Relaxed structures: Cr2CN

A uniaxial stress strained Cr2CN along [0001]. Positive strain is tensile. The atoms and the rest of the lattice relaxed, so that the only stress is the imposed one.

Cr2CN (P-6m2), relaxed in PBE (VASP):
{"group": "P-6m2", "cell": {"a": 2.697, "c": 10.399}, "sites": [["C", "2g", 0, 0, 0.3744], ["Cr", "1c", "1/3", "2/3", 0], ["Cr", "1d", "1/3", "2/3", 0.5], ["Cr", "2h", "1/3", "2/3", 0.249], ["N", "2i", "2/3", "1/3", 0.1221]]}

Cr2CN (P-6m2), -1.5% uniaxial strain along [0001], relaxed in PBE (VASP):
{"group": "P-6m2", "cell": {"a": 2.707, "c": 10.243}, "sites": [["C", "2g", 0, 0, 0.3745], ["Cr", "1c", "1/3", "2/3", 0], ["Cr", "1d", "1/3", "2/3", 0.5], ["Cr", "2h", "1/3", "2/3", 0.249], ["N", "2i", "2/3", "1/3", 0.1225]]}

Cr2CN (P-6m2), -3% uniaxial strain along [0001], relaxed in PBE (VASP):
{"group": "P-6m2", "cell": {"a": 2.719, "c": 10.087}, "sites": [["C", "2g", 0, 0, 0.3746], ["Cr", "1c", "1/3", "2/3", 0], ["Cr", "1d", "1/3", "2/3", 0.5], ["Cr", "2h", "1/3", "2/3", 0.2489], ["N", "2i", "2/3", "1/3", 0.1228]]}

Cr2CN (P-6m2), -4.5% uniaxial strain along [0001], relaxed in PBE (VASP):
{"group": "P-6m2", "cell": {"a": 2.731, "c": 9.931}, "sites": [["C", "2g", 0, 0, 0.3748], ["Cr", "1c", "1/3", "2/3", 0], ["Cr", "1d", "1/3", "2/3", 0.5], ["Cr", "2h", "1/3", "2/3", 0.2489], ["N", "2i", "2/3", "1/3", 0.1231]]}

Cr2CN (P-6m2), -4.5% uniaxial strain along [0001], other dimensions held, relaxed in PBE (VASP):
{"group": "P-6m2", "cell": {"a": 2.697, "c": 9.931}, "sites": [["C", "2g", 0, 0, 0.3748], ["Cr", "1c", "1/3", "2/3", 0], ["Cr", "1d", "1/3", "2/3", 0.5], ["Cr", "2h", "1/3", "2/3", 0.2488], ["N", "2i", "2/3", "1/3", 0.123]]}
